Relaxed structures: Ho3CuSiS7

One point defect at a time was put into Ho3CuSiS7: S vacancy (site 1 of 3); Ho vacancy. The perfect cell has 24 atoms. Its lattice was held, and the atoms relaxed.

Ho3CuSiS7 (P63), spin-polarized, relaxed in PBEsol (VASP):
{"group": "P6_3", "cell": {"a": 9.764, "c": 5.586}, "sites": [["Cu", "2a", 0, 0, 0.4644], ["Ho", "6c", 0.1259, 0.3575, 0.996], ["S", "2b", "1/3", "2/3", 0.2068], ["S", "6c", 0.0909, 0.2571, 0.4798], ["S", "6c", 0.1042, 0.5848, 0.7334], ["Si", "2b", "1/3", "2/3", 0.5826]]}

A neutral S vacancy (site 1 of 3) in Ho3CuSiS7 (P63), 24-atom cell, spin-polarized, relaxed in PBEsol (VASP):
{"group": "P3", "cell": {"a": 9.764, "c": 5.586}, "sites": [["Cu", "1c", "2/3", "1/3", 0.4593], ["Cu", "1c", "2/3", "1/3", 0.9599], ["Ho", "3d", 0.0248, 0.5688, 0.5001], ["Ho", "3d", 0.3169, 0.0995, 0.9832], ["S", "1b", "1/3", "2/3", 0.7122], ["S", "3d", 0.0766, 0.8537, 0.7503], ["S", "3d", 0.1841, 0.4376, 0.2385], ["S", "3d", 0.408, 0.1644, 0.4761], ["S", "3d", 0.4973, 0.4204, 0.979], ["Si", "1a", 0, 0, 0.5552], ["Si", "1b", "1/3", "2/3", 0.0876]]}
